Relaxed structures: Al3B2As5

One point defect at a time was put into Al3B2As5: B vacancy (site 1 of 2); B vacancy (site 2 of 2). The perfect cell has 70 atoms. Its lattice was held, and the atoms relaxed.

A neutral B vacancy (site 1 of 2) in Al3B2As5 (R3m), 70-atom cell, relaxed in r2SCAN (doubtful: the cells may differ in a second way, such as a distortion that only some of them made, so their differences needn't come from the stated change):
{"group": "R3", "cell": {"a": 9.964, "c": 47.047}, "sites": [["Al", "3a", 0, 0, 0.1679], ["Al", "3a", 0, 0, 0.3709], ["Al", "3a", 0, 0, 0.5731], ["Al", "9b", 0.0473, 0.2351, 0.8354], ["Al", "9b", 0.0487, 0.2425, 0.037], ["Al", "9b", 0.0504, 0.2393, 0.2397], ["Al", "9b", 0.139, 0.7118, 0.169], ["Al", "9b", 0.1432, 0.7152, 0.3705], ["Al", "9b", 0.1599, 0.7111, 0.5762], ["As", "3a", 0, 0, 0.1156], ["As", "3a", 0, 0, 0.3182], ["As", "3a", 0, 0, 0.5215], ["As", "3a", 0, 0, 0.7245], ["As", "3a", 0, 0, 0.9393], ["As", "9b", 0.0468, 0.2377, 0.1882], ["As", "9b", 0.0477, 0.2374, 0.7829], ["As", "9b", 0.0481, 0.2388, 0.5938], ["As", "9b", 0.0488, 0.2378, 0.3922], ["As", "9b", 0.0543, 0.2715, 0.9854], ["As", "9b", 0.1377, 0.7069, 0.3182], ["As", "9b", 0.1416, 0.7142, 0.1165], ["As", "9b", 0.1433, 0.717, 0.927], ["As", "9b", 0.1436, 0.7145, 0.724], ["As", "9b", 0.1445, 0.7141, 0.5238], ["B", "3a", 0, 0, 0.7686], ["B", "9b", 0.0324, 0.2319, 0.6378], ["B", "9b", 0.049, 0.2383, 0.4361], ["B", "9b", 0.1432, 0.7144, 0.7683], ["B", "9b", 0.1485, 0.7154, 0.9709]]}

A neutral B vacancy (site 1 of 2) in Al3B2As5 (R3m), 70-atom cell, relaxed in PBEsol (doubtful: the cells may differ in a second way, such as a distortion that only some of them made, so their differences needn't come from the stated change):
{"group": "R3", "cell": {"a": 9.911, "c": 47.1}, "sites": [["Al", "3a", 0, 0, 0.0583], ["Al", "3a", 0, 0, 0.261], ["Al", "3a", 0, 0, 0.8559], ["Al", "9b", 0.0396, 0.84, 0.5185], ["Al", "9b", 0.0444, 0.8039, 0.9265], ["Al", "9b", 0.0497, 0.8103, 0.7253], ["Al", "9b", 0.1393, 0.4238, 0.0586], ["Al", "9b", 0.1463, 0.4247, 0.8557], ["Al", "9b", 0.1469, 0.4337, 0.2601], ["As", "3a", 0, 0, 0.111], ["As", "3a", 0, 0, 0.3134], ["As", "3a", 0, 0, 0.48], ["As", "3a", 0, 0, 0.7041], ["As", "3a", 0, 0, 0.9073], ["As", "9b", 0.0411, 0.8051, 0.7777], ["As", "9b", 0.0471, 0.8114, 0.5707], ["As", "9b", 0.0473, 0.8078, 0.979], ["As", "9b", 0.0479, 0.8099, 0.3711], ["As", "9b", 0.0552, 0.8103, 0.1683], ["As", "9b", 0.1183, 0.3976, 0.1102], ["As", "9b", 0.1413, 0.4287, 0.9072], ["As", "9b", 0.1439, 0.4296, 0.3127], ["As", "9b", 0.1445, 0.4238, 0.5015], ["As", "9b", 0.1445, 0.4295, 0.7028], ["B", "3a", 0, 0, 0.6602], ["B", "9b", 0.0479, 0.815, 0.1245], ["B", "9b", 0.0479, 0.8098, 0.327], ["B", "9b", 0.1361, 0.4347, 0.4577], ["B", "9b", 0.1442, 0.4286, 0.659]]}

A neutral B vacancy (site 2 of 2) in Al3B2As5 (R3m), 70-atom cell, relaxed in r2SCAN (doubtful: the cells may differ in a second way, such as a distortion that only some of them made, so their differences needn't come from the stated change):
{"group": "R3", "cell": {"a": 9.964, "c": 47.047}, "sites": [["Al", "3a", 0, 0, 0.3107], ["Al", "3a", 0, 0, 0.5136], ["Al", "3a", 0, 0, 0.7162], ["Al", "9b", 0.047, 0.2371, 0.3837], ["Al", "9b", 0.0483, 0.2415, 0.9779], ["Al", "9b", 0.058, 0.2432, 0.1801], ["Al", "9b", 0.1427, 0.7146, 0.7161], ["Al", "9b", 0.1437, 0.7154, 0.3106], ["Al", "9b", 0.1777, 0.7046, 0.5154], ["As", "3a", 0, 0, 0.0696], ["As", "3a", 0, 0, 0.2577], ["As", "3a", 0, 0, 0.4615], ["As", "3a", 0, 0, 0.6643], ["As", "3a", 0, 0, 0.8967], ["As", "9b", 0.0477, 0.2379, 0.7366], ["As", "9b", 0.0478, 0.2381, 0.128], ["As", "9b", 0.0493, 0.2372, 0.3319], ["As", "9b", 0.053, 0.2657, 0.9258], ["As", "9b", 0.0575, 0.2467, 0.5334], ["As", "9b", 0.1396, 0.7098, 0.258], ["As", "9b", 0.1412, 0.7134, 0.0705], ["As", "9b", 0.1427, 0.7144, 0.6641], ["As", "9b", 0.1438, 0.7261, 0.8666], ["As", "9b", 0.1455, 0.7135, 0.4623], ["B", "3a", 0, 0, 0.1139], ["B", "9b", 0.0384, 0.2334, 0.5774], ["B", "9b", 0.0472, 0.2356, 0.7809], ["B", "9b", 0.1422, 0.7147, 0.1147], ["B", "9b", 0.1481, 0.7157, 0.9106]]}

A neutral B vacancy (site 2 of 2) in Al3B2As5 (R3m), 70-atom cell, relaxed in PBEsol (doubtful: the cells may differ in a second way, such as a distortion that only some of them made, so their differences needn't come from the stated change):
{"group": "R3", "cell": {"a": 9.911, "c": 47.1}, "sites": [["Al", "3a", 0, 0, 0.5696], ["Al", "3a", 0, 0, 0.7724], ["Al", "3a", 0, 0, 0.9755], ["Al", "9b", 0.0368, 0.8471, 0.437], ["Al", "9b", 0.0481, 0.8093, 0.2363], ["Al", "9b", 0.0494, 0.8108, 0.6422], ["Al", "9b", 0.14, 0.4249, 0.9748], ["Al", "9b", 0.1432, 0.43, 0.5687], ["Al", "9b", 0.1484, 0.4225, 0.7724], ["As", "3a", 0, 0, 0.0284], ["As", "3a", 0, 0, 0.2157], ["As", "3a", 0, 0, 0.3889], ["As", "3a", 0, 0, 0.6214], ["As", "3a", 0, 0, 0.8244], ["As", "9b", 0.0432, 0.8064, 0.6947], ["As", "9b", 0.0465, 0.8073, 0.8814], ["As", "9b", 0.0469, 0.812, 0.49], ["As", "9b", 0.0479, 0.8091, 0.2882], ["As", "9b", 0.0605, 0.8104, 0.0856], ["As", "9b", 0.1209, 0.4011, 0.0269], ["As", "9b", 0.1429, 0.4287, 0.8245], ["As", "9b", 0.1432, 0.4288, 0.2153], ["As", "9b", 0.1451, 0.4188, 0.4189], ["As", "9b", 0.1458, 0.4299, 0.6204], ["B", "3a", 0, 0, 0.1716], ["B", "9b", 0.0479, 0.8087, 0.8374], ["B", "9b", 0.048, 0.8139, 0.0418], ["B", "9b", 0.139, 0.4334, 0.375], ["B", "9b", 0.1448, 0.4308, 0.1713]]}
